Hexagonal Ca3PtAl3Sn2 from first principles

The starting structure is a calculated one from the Alexandria database (agm002248516).

Method
Structure relaxed by r2SCAN in our DFT code. Relaxed separately: PBEsol (our DFT code) and the machine-learned potential PET-MAD-S 1.6.

Computing times, on virtual CPUs of a shared AMD EPYC server
Method | k-points | One run
r2SCAN (our DFT code) | 5×5×7 | 60 s on 1 CPU
r2SCAN (VASP) | 5×5×7 | not given
PBEsol (our DFT code) | 5×5×7 | 30 s on 1 CPU
r2SCAN+SOC (our DFT code) | 5×5×7 | 97 s on 1 CPU
HSE06 (our DFT code) | 5×5×7 | 70 s on 4 CPUs
HISS+SOC (our DFT code) | 5×5×7 | 2.8 min on 16 CPUs
PET-MAD-S 1.6 | n/a | under 1 s on 1 CPU
One run is the wall time to compute the 9-atom cell from scratch, at fixed geometry with those k-points, plus any analysis of its bands, orbitals and charges, which differs between methods.

The density of states is a broadened average over interpolated bands, and can be 20% or more from the value at the Fermi level itself.

Structure
The crystal is hexagonal (P-62m). Its primitive cell in extended XYZ format, in Å:
9
Lattice="7.2779 0 0 -3.639 6.3029 0 0 0 4.4202" pbc="T T T"
Al -0.797 1.38 2.21
Al 1.594 0 2.21
Al 2.842 4.923 2.21
Ca -2.148 3.72 0
Ca 4.295 0 0
Ca 1.491 2.583 0
Sn 3.639 2.101 2.21
Sn 0 4.202 2.21
Pt 0 0 0

Properties
Property | Method and value
Formation energy (eV/atom) | r2SCAN gives −0.736, PBEsol gives −0.696, PET-MAD-S 1.6 gives −0.733
Volume per atom (Å³) | r2SCAN gives 22.53, PBEsol gives 21.99, PET-MAD-S 1.6 gives 22.64
Bulk modulus (GPa) | PBEsol gives 66, PET-MAD-S 1.6 gives 62
Density of states at E_F (states/eV per atom) | r2SCAN gives 0.36, PBEsol gives 0.37
Shear modulus (GPa) | PBEsol gives 43, PET-MAD-S 1.6 gives 41
Debye temperature from elasticity (K) | PBEsol gives 333, PET-MAD-S 1.6 gives 329
Highest phonon at Γ (cm⁻¹) | PBEsol gives 326, PET-MAD-S 1.6 gives 307

It has no band gap in r2SCAN. It has none in HSE06 or HISS+SOC either.

Stability
At 0 K, PBEsol finds no imaginary vibration at the zone centre.